Sc4Hf3ZrIr4Co4 (P-43m)

This crystal was modelled from ScHfIrCo (F-43m) by replacing 25% of the Hf by Zr in an ordered pattern.

How was it computed?
Structure relaxed by PBEsol in the program Quantum ESPRESSO. Relaxed separately: the machine-learned potential PET-OMat-S.

Computing times, on virtual CPUs of a shared AMD EPYC server
Method | k-points | One run
PBEsol (Quantum ESPRESSO) | 5×5×5 | 2.9 min on 8 CPUs
r2SCAN (VASP) | 5×5×5 | not given
PET-OMat-S | n/a | under 1 s on 1 CPU
One run is the wall time to compute the 16-atom cell from scratch, at fixed geometry with those k-points, plus any analysis of its bands, orbitals and charges, which differs between methods.

The properties listed below are for a state with no moment on Co. The density of states is a broadened average over interpolated bands, and can be 20% or more from the value at the Fermi level itself. A review of the runs doubts the density of states and formation energy from r2SCAN (VASP), as a missing or small moment may come from starting with too little spin, or none.

What does the calculation predict?
Method | Formation energy (eV/atom) | Volume per atom (Å³) | Bulk modulus (GPa) | Density of states within 0.4 eV of E_F (states/eV per atom)
PBEsol | −0.680 | 15.86 | n/a | 0.75
PET-OMat-S | −0.724 | 16.65 | 153 | n/a

It has no band gap in PBEsol.

What is known of its stability?
At 0 K, PET-OMat-S finds no imaginary vibration at the zone centre.

Where are the atoms?
The crystal is cubic (P-43m). Its primitive cell in extended XYZ format, in Å:
16
Lattice="0 -4.4772 -4.4772 0 -4.4772 4.4772 -6.3317 0 0" pbc="T T T"
Sc 0 0 0
Sc -3.166 -2.239 2.239
Sc -3.166 -2.239 -2.239
Sc 0 -4.477 0
Co -4.756 -6.726 0
Co -1.576 -4.477 -2.249
Co -1.576 -4.477 2.249
Co -4.756 -2.228 0
Zr -3.166 -4.477 0
Hf 0 -2.239 -2.239
Hf 0 -2.239 2.239
Hf -3.166 0 0
Ir -1.578 -2.231 0
Ir -4.754 -4.477 2.246
Ir -4.754 -4.477 -2.246
Ir -1.578 -6.723 0